Tetragonal Mg2Y3ScPd6 from first principles

Mg2Y3ScPd6 was modelled from MgSc2Pd3 (P4/mmm) by replacing 75% of the Sc by Y in an ordered pattern.

How was it computed?
The geometry is from r2SCAN (500 eV cutoff) under symmetry constraints. Values from PBEsol and the machine-learned potential MACE-MPA-0 follow a separate relaxation.

Computing times, on virtual CPUs of a shared AMD EPYC server
Method | k-points | One run
r2SCAN | 7×7×7 | 2.9 min on 1 CPU
PBEsol | 7×7×7 | 94 s on 1 CPU
MACE-MPA-0 | n/a | under 1 s on 1 CPU
One run is the wall time to compute the 12-atom cell from scratch, at fixed geometry with those k-points, plus any analysis of its bands, orbitals and charges, which differs between methods.

The density of states is a broadened average over interpolated bands, and can be 20% or more from the value at the Fermi level itself.

Where are the atoms?
The crystal is tetragonal (I4mm). Its primitive cell in extended XYZ format, in Å:
12
Lattice="-3.3928 3.3928 0 -3.3928 -3.3928 0 3.3928 0 9.9228" pbc="T T T"
Mg 0 0 0.002
Mg 0 0 9.859
Y 0 0 3.247
Y -3.393 0 3.199
Y -3.393 0 6.727
Sc 0 0 6.727
Pd -1.696 -1.696 5.07
Pd -1.696 1.696 5.07
Pd -1.696 -1.696 1.43
Pd -1.696 1.696 1.43
Pd -1.696 -1.696 8.388
Pd -1.696 1.696 8.388

What does the calculation predict?
Property | r2SCAN | PBEsol | MACE-MPA-0
Formation energy (eV/atom) | −0.830 | −0.797 | −0.823
Volume per atom (Å³) | 19.04 | 18.56 | 19.41
Bulk modulus (GPa) | 100 | 103 | 88
Density of states within 0.4 eV of E_F (states/eV per atom) | 0.47 | 0.50 | n/a
Shear modulus (GPa) | 34 | 35 | 32
Debye temperature from elasticity (K) | 272 | 273 | 264

It has no band gap in r2SCAN.

What is known of its stability?
At 0 K, PBEsol finds no imaginary vibration at the zone centre. Its r2SCAN energy of mixing from MgSc2Pd3 and MgY2Pd3 in the P4/mmm structure is +10 meV/atom.